Computed properties of Al4Ga2AsP5 (P1)

This crystal was derived from Ga6AsSb5 (R3; itself made from GaSb by substitution) by replacing Sb by P, then replacing 66.7% of the Ga by Al in an ordered pattern.

How was it computed?
VASP relaxed the cell in r2SCAN, with PBE PAW potentials (Al, P, Ga_d, As), a 450 eV cutoff, Gaussian smearing of 0.02 eV. That geometry also served for the hybrid HSE06 (VASP).

Computing times, on virtual CPUs of a shared Intel Xeon server
Method | k-points | One run
r2SCAN (VASP) | 5×5×5 | not given
MS2 (GPAW) | 5×5×5 | 2.9 min on 8 CPUs
TASK (VASP) | 5×5×5 | not given
B1WC (VASP) | 3×3×3 | not given
HSE06 (VASP) | 3×3×3 | not given
One run is the wall time to compute the 12-atom cell from scratch, at fixed geometry with those k-points, plus any analysis of its bands, orbitals and charges, which differs between methods.

The formation energy's elemental references include orthorhombic P. Optical values are for the mean permittivity over polarisations, from direct transitions, broadened by 0.1 eV or more, and lack excitons, local fields and phonons. They have a k-mesh of their own (8×8×8), which can leave them a few per cent off. For HSE06 they come from the transitions of r2SCAN, all moved by the difference between the direct gaps, which can jump by a few tenths of an eV where that gap changes its k-point or its bands. The onset of absorption is not the band gap. In tests on known crystals, it was typically 23% too low in PBEsol and 8% too low in r2SCAN, but 9% too high with the hybrid HSE06.

Where are the atoms?
data_Al4Ga2AsP5
_symmetry_space_group_name_H-M 'P1'
_symmetry_Int_Tables_number 1
_cell_length_a 6.717
_cell_length_b 6.718
_cell_length_c 7.47
_cell_angle_alpha 90.01
_cell_angle_beta 116.72
_cell_angle_gamma 120
loop_
_atom_site_label
_atom_site_fract_x
_atom_site_fract_y
_atom_site_fract_z
Ga1 0.3286 0.8364 0.5033
Al1 0.998 0.9988 0.9969
Al2 0.6665 0.492 0.5025
Al3 0.3277 0.6639 0.9924
Al4 0.011 0.1749 0.5027
Ga2 0.6697 0.3347 0.0044
As1 0.5833 0.7918 0.3744
P1 0.5831 0.9602 0.8751
P2 0.2474 0.1236 0.371
P3 0.914 0.6226 0.8746
P4 0.2519 0.2915 0.8746
P5 0.9185 0.4594 0.3773

What does the calculation predict?
Band gap (eV): r2SCAN gives 2.00, HSE06 gives 2.41
Formation energy (eV/atom): r2SCAN gives −0.643
Volume per atom (Å³): r2SCAN gives 20.79
Onset of strong absorption (10 per μm), in eV: r2SCAN gives 3.26, HSE06 gives 3.61

In r2SCAN the gap is indirect; the valence edge is mainly P p and As p.

What is known of its stability?
At 0 K, the machine-learned potential PET-MAD-S 1.6+D3(BJ) finds no imaginary vibration at the zone centre. Its r2SCAN energy of mixing from Ga6AsP5 and Al6AsP5 in the R3 structure is +4 meV/atom.